Relaxed structures: BN

In BN, one B atom in 27 was replaced by Ga, In or Hg. All runs used one cell of 54 atoms, in which the atoms and the lattice relaxed.

BN (F-43m), relaxed in SCAN+rVV10 (VASP):
{"group": "F-43m", "cell": {"a": 3.604}, "sites": [["B", "4a", 0, 0, 0], ["N", "4d", 0.25, 0.25, 0.75]]}

Ga substituting for B in BN (F-43m), 1 in 27, relaxed in r2SCAN (VASP):
{"group": "F-43m", "cell": {"a": 10.953}, "sites": [["B", "16e", 0.1665, 0.1665, 0.3335], ["B", "16e", 0.1666, 0.1666, 0.6666], ["B", "24f", 0, 0, 0.3334], ["B", "48h", 0.0019, 0.1689, 0.1689], ["Ga", "4a", 0, 0, 0], ["N", "4d", 0.25, 0.25, 0.75], ["N", "16e", 0.0833, 0.0833, 0.4167], ["N", "16e", 0.0941, 0.0941, 0.0941], ["N", "24g", 0.0831, 0.25, 0.25], ["N", "48h", 0.0831, 0.0831, 0.7499]]}

Ga substituting for B in BN (F-43m), 1 in 27, relaxed in PBEsol (VASP):
{"group": "F-43m", "cell": {"a": 10.934}, "sites": [["B", "16e", 0.1666, 0.1666, 0.3334], ["B", "16e", 0.1666, 0.1666, 0.6666], ["B", "24f", 0, 0, 0.3334], ["B", "48h", 0.0018, 0.1689, 0.1689], ["Ga", "4a", 0, 0, 0], ["N", "4d", 0.25, 0.25, 0.75], ["N", "16e", 0.0833, 0.0833, 0.4167], ["N", "16e", 0.0942, 0.0942, 0.0942], ["N", "24g", 0.0831, 0.25, 0.25], ["N", "48h", 0.0831, 0.0831, 0.75]]}

Ga substituting for B in BN (F-43m), 1 in 27, relaxed in SCAN+rVV10 (VASP):
{"group": "F-43m", "cell": {"a": 10.927}, "sites": [["B", "16e", 0.1665, 0.1665, 0.3335], ["B", "16e", 0.1666, 0.1666, 0.6666], ["B", "24f", 0, 0, 0.3334], ["B", "48h", 0.0019, 0.1689, 0.1689], ["Ga", "4a", 0, 0, 0], ["N", "4d", 0.25, 0.25, 0.75], ["N", "16e", 0.0833, 0.0833, 0.4167], ["N", "16e", 0.0942, 0.0942, 0.0942], ["N", "24g", 0.083, 0.25, 0.25], ["N", "48h", 0.0831, 0.0831, 0.75]]}

Ga substituting for B in BN (F-43m), 1 in 27, relaxed in HSE06 (VASP):
{"group": "F-43m", "cell": {"a": 10.906}, "sites": [["B", "16e", 0.1666, 0.1666, 0.3334], ["B", "16e", 0.1666, 0.1666, 0.6666], ["B", "24f", 0, 0, 0.3334], ["B", "48h", 0.0019, 0.1689, 0.1689], ["Ga", "4a", 0, 0, 0], ["N", "4d", 0.25, 0.25, 0.75], ["N", "16e", 0.0833, 0.0833, 0.4167], ["N", "16e", 0.0942, 0.0942, 0.0942], ["N", "24g", 0.0831, 0.25, 0.25], ["N", "48h", 0.0831, 0.0831, 0.75]]}

In substituting for B in BN (F-43m), 1 in 27, relaxed in r2SCAN (VASP):
{"group": "F-43m", "cell": {"a": 11.028}, "sites": [["B", "16e", 0.1665, 0.1665, 0.3335], ["B", "16e", 0.1666, 0.1666, 0.6666], ["B", "24f", 0, 0, 0.3334], ["B", "48h", 0.0032, 0.17, 0.17], ["In", "4a", 0, 0, 0], ["N", "4d", 0.25, 0.25, 0.75], ["N", "16e", 0.0833, 0.0833, 0.4167], ["N", "16e", 0.1, 0.1, 0.1], ["N", "24g", 0.0828, 0.25, 0.25], ["N", "48h", 0.0829, 0.0829, 0.7499]]}

In substituting for B in BN (F-43m), 1 in 27, relaxed in PBEsol (VASP):
{"group": "F-43m", "cell": {"a": 11.006}, "sites": [["B", "16e", 0.1665, 0.1665, 0.3335], ["B", "16e", 0.1666, 0.1666, 0.6666], ["B", "24f", 0, 0, 0.3335], ["B", "48h", 0.0029, 0.1699, 0.1699], ["In", "4a", 0, 0, 0], ["N", "4d", 0.25, 0.25, 0.75], ["N", "16e", 0.0833, 0.0833, 0.4167], ["N", "16e", 0.1001, 0.1001, 0.1001], ["N", "24g", 0.0828, 0.25, 0.25], ["N", "48h", 0.0829, 0.0829, 0.7499]]}

In substituting for B in BN (F-43m), 1 in 27, relaxed in SCAN+rVV10 (VASP):
{"group": "F-43m", "cell": {"a": 11.003}, "sites": [["B", "16e", 0.1665, 0.1665, 0.3335], ["B", "16e", 0.1665, 0.1665, 0.6665], ["B", "24f", 0, 0, 0.3335], ["B", "48h", 0.0031, 0.1699, 0.1699], ["In", "4a", 0, 0, 0], ["N", "4d", 0.25, 0.25, 0.75], ["N", "16e", 0.0833, 0.0833, 0.4167], ["N", "16e", 0.1001, 0.1001, 0.1001], ["N", "24g", 0.0827, 0.25, 0.25], ["N", "48h", 0.0829, 0.0829, 0.7499]]}

In substituting for B in BN (F-43m), 1 in 27, relaxed in HSE06 (VASP):
{"group": "F-43m", "cell": {"a": 10.979}, "sites": [["B", "16e", 0.1665, 0.1665, 0.3335], ["B", "16e", 0.1666, 0.1666, 0.6666], ["B", "24f", 0, 0, 0.3335], ["B", "48h", 0.003, 0.17, 0.17], ["In", "4a", 0, 0, 0], ["N", "4d", 0.25, 0.25, 0.75], ["N", "16e", 0.0833, 0.0833, 0.4167], ["N", "16e", 0.1, 0.1, 0.1], ["N", "24g", 0.0828, 0.25, 0.25], ["N", "48h", 0.0829, 0.0829, 0.7499]]}

Hg substituting for B in BN (F-43m), 1 in 27, spin-polarized, relaxed in r2SCAN (VASP):
{"group": "F-43m", "cell": {"a": 11.044}, "sites": [["B", "16e", 0.1664, 0.1664, 0.3336], ["B", "16e", 0.1665, 0.1665, 0.6665], ["B", "24f", 0, 0, 0.3334], ["B", "48h", 0.0027, 0.1697, 0.1697], ["Hg", "4a", 0, 0, 0], ["N", "4d", 0.25, 0.25, 0.75], ["N", "16e", 0.0833, 0.0833, 0.4167], ["N", "16e", 0.1029, 0.1029, 0.1029], ["N", "24g", 0.0829, 0.25, 0.25], ["N", "48h", 0.0829, 0.0829, 0.7498]]}

Hg substituting for B in BN (F-43m), 1 in 27, spin-polarized, relaxed in PBEsol (VASP):
{"group": "F-43m", "cell": {"a": 11.021}, "sites": [["B", "16e", 0.1665, 0.1665, 0.3335], ["B", "16e", 0.1665, 0.1665, 0.6665], ["B", "24f", 0, 0, 0.3334], ["B", "48h", 0.0023, 0.1696, 0.1696], ["Hg", "4a", 0, 0, 0], ["N", "4d", 0.25, 0.25, 0.75], ["N", "16e", 0.0833, 0.0833, 0.4167], ["N", "16e", 0.1029, 0.1029, 0.1029], ["N", "24g", 0.0829, 0.25, 0.25], ["N", "48h", 0.0829, 0.0829, 0.7498]]}

Hg substituting for B in BN (F-43m), 1 in 27, spin-polarized, relaxed in SCAN+rVV10 (VASP):
{"group": "F-43m", "cell": {"a": 11.017}, "sites": [["B", "16e", 0.1664, 0.1664, 0.3336], ["B", "16e", 0.1665, 0.1665, 0.6665], ["B", "24f", 0, 0, 0.3334], ["B", "48h", 0.0025, 0.1696, 0.1696], ["Hg", "4a", 0, 0, 0], ["N", "4d", 0.25, 0.25, 0.75], ["N", "16e", 0.0833, 0.0833, 0.4167], ["N", "16e", 0.1027, 0.1027, 0.1027], ["N", "24g", 0.0828, 0.25, 0.25], ["N", "48h", 0.0829, 0.0829, 0.7498]]}
